Relaxed structures: BaMgAu2Sn

In BaMgAu2Sn, a fraction x of the Ba atoms was replaced by Ca. Every composition used one cell of 10 atoms with 2 of these sites, and the atoms and the lattice relaxed.

BaMgAu2Sn (F222), relaxed in r2SCAN (our DFT code):
{"group": "F222", "cell": {"a": 6.533, "b": 6.568, "c": 11.909}, "sites": [["Au", "8g", 0, 0, 0.3807], ["Ba", "4a", 0, 0, 0], ["Mg", "4c", 0.25, 0.25, 0.25], ["Sn", "4d", 0.25, 0.25, 0.75]]}

BaMgAu2Sn (F222), relaxed in PBEsol (our DFT code):
{"group": "F222", "cell": {"a": 6.488, "b": 6.513, "c": 11.762}, "sites": [["Au", "8g", 0, 0, 0.382], ["Ba", "4a", 0, 0, 0], ["Mg", "4c", 0.25, 0.25, 0.25], ["Sn", "4d", 0.25, 0.25, 0.75]]}

BaMgAu2Sn (F222), relaxed in SG4 (VASP):
{"group": "F222", "cell": {"a": 6.482, "b": 6.504, "c": 11.744}, "sites": [["Au", "8g", 0, 0, 0.3823], ["Ba", "4a", 0, 0, 0], ["Mg", "4c", 0.25, 0.25, 0.25], ["Sn", "4d", 0.25, 0.25, 0.75]]}

BaMgAu2Sn (F222), relaxed in HSE12s (our DFT code):
{"group": "F222", "cell": {"a": 6.559, "b": 6.6, "c": 11.92}, "sites": [["Au", "8g", 0, 0, 0.3802], ["Ba", "4a", 0, 0, 0], ["Mg", "4c", 0.25, 0.25, 0.25], ["Sn", "4d", 0.25, 0.25, 0.75]]}

BaMgAu2Sn (F222), relaxed in HSE06 (our DFT code):
{"group": "F222", "cell": {"a": 6.56, "b": 6.6, "c": 11.89}, "sites": [["Au", "8g", 0, 0, 0.3804], ["Ba", "4a", 0, 0, 0], ["Mg", "4c", 0.25, 0.25, 0.25], ["Sn", "4d", 0.25, 0.25, 0.75]]}

BaCaMg2Au4Sn2 (C222), relaxed in PBEsol (our DFT code):
{"group": "C222", "cell": {"a": 6.25, "b": 12.086, "c": 6.287}, "sites": [["Au", "4g", 0, 0.3885, 0], ["Au", "4h", 0, 0.1135, 0.5], ["Ba", "2c", 0, 0.5, 0.5], ["Ca", "2a", 0, 0, 0], ["Mg", "4k", 0.25, 0.25, 0.2456], ["Sn", "4k", 0.25, 0.25, 0.7534]]}

BaCaMg2Au4Sn2 (C222), relaxed in SG4 (VASP):
{"group": "C222", "cell": {"a": 6.242, "b": 12.079, "c": 6.278}, "sites": [["Au", "4g", 0, 0.3886, 0], ["Au", "4h", 0, 0.1133, 0.5], ["Ba", "2c", 0, 0.5, 0.5], ["Ca", "2a", 0, 0, 0], ["Mg", "4k", 0.25, 0.25, 0.2455], ["Sn", "4k", 0.25, 0.25, 0.7531]]}

BaCaMg2Au4Sn2 (C222), relaxed in HSE12s (our DFT code):
{"group": "C222", "cell": {"a": 6.339, "b": 12.152, "c": 6.388}, "sites": [["Au", "4g", 0, 0.387, 0], ["Au", "4h", 0, 0.1155, 0.5], ["Ba", "2c", 0, 0.5, 0.5], ["Ca", "2a", 0, 0, 0], ["Mg", "4k", 0.25, 0.25, 0.2447], ["Sn", "4k", 0.25, 0.25, 0.754]]}

BaCaMg2Au4Sn2 (C222), relaxed in HSE06 (our DFT code):
{"group": "C222", "cell": {"a": 6.337, "b": 12.126, "c": 6.39}, "sites": [["Au", "4g", 0, 0.3871, 0], ["Au", "4h", 0, 0.1155, 0.5], ["Ba", "2c", 0, 0.5, 0.5], ["Ca", "2a", 0, 0, 0], ["Mg", "4k", 0.25, 0.25, 0.2446], ["Sn", "4k", 0.25, 0.25, 0.7541]]}

CaMgAu2Sn (F222), relaxed in r2SCAN (our DFT code):
{"group": "F222", "cell": {"a": 6.118, "b": 6.121, "c": 12.269}, "sites": [["Au", "8g", 0, 0, 0.3906], ["Ca", "4a", 0, 0, 0], ["Mg", "4d", 0.25, 0.25, 0.75], ["Sn", "4c", 0.25, 0.25, 0.25]]}

CaMgAu2Sn (F222), relaxed in PBEsol (our DFT code):
{"group": "F222", "cell": {"a": 6.065, "b": 6.067, "c": 12.27}, "sites": [["Au", "8g", 0, 0, 0.3915], ["Ca", "4a", 0, 0, 0], ["Mg", "4d", 0.25, 0.25, 0.75], ["Sn", "4c", 0.25, 0.25, 0.25]]}

CaMgAu2Sn (started in F222), relaxed in SG4 (VASP):
{"group": "I-4m2", "cell": {"a": 4.288, "c": 12.256}, "sites": [["Au", "4e", 0, 0, 0.3915], ["Ca", "2a", 0, 0, 0], ["Mg", "2c", 0, 0.5, 0.25], ["Sn", "2d", 0, 0.5, 0.75]]}

CaMgAu2Sn (F222), relaxed in HSE06 (our DFT code):
{"group": "F222", "cell": {"a": 6.149, "b": 6.152, "c": 12.306}, "sites": [["Au", "8g", 0, 0, 0.3903], ["Ca", "4a", 0, 0, 0], ["Mg", "4d", 0.25, 0.25, 0.75], ["Sn", "4c", 0.25, 0.25, 0.25]]}
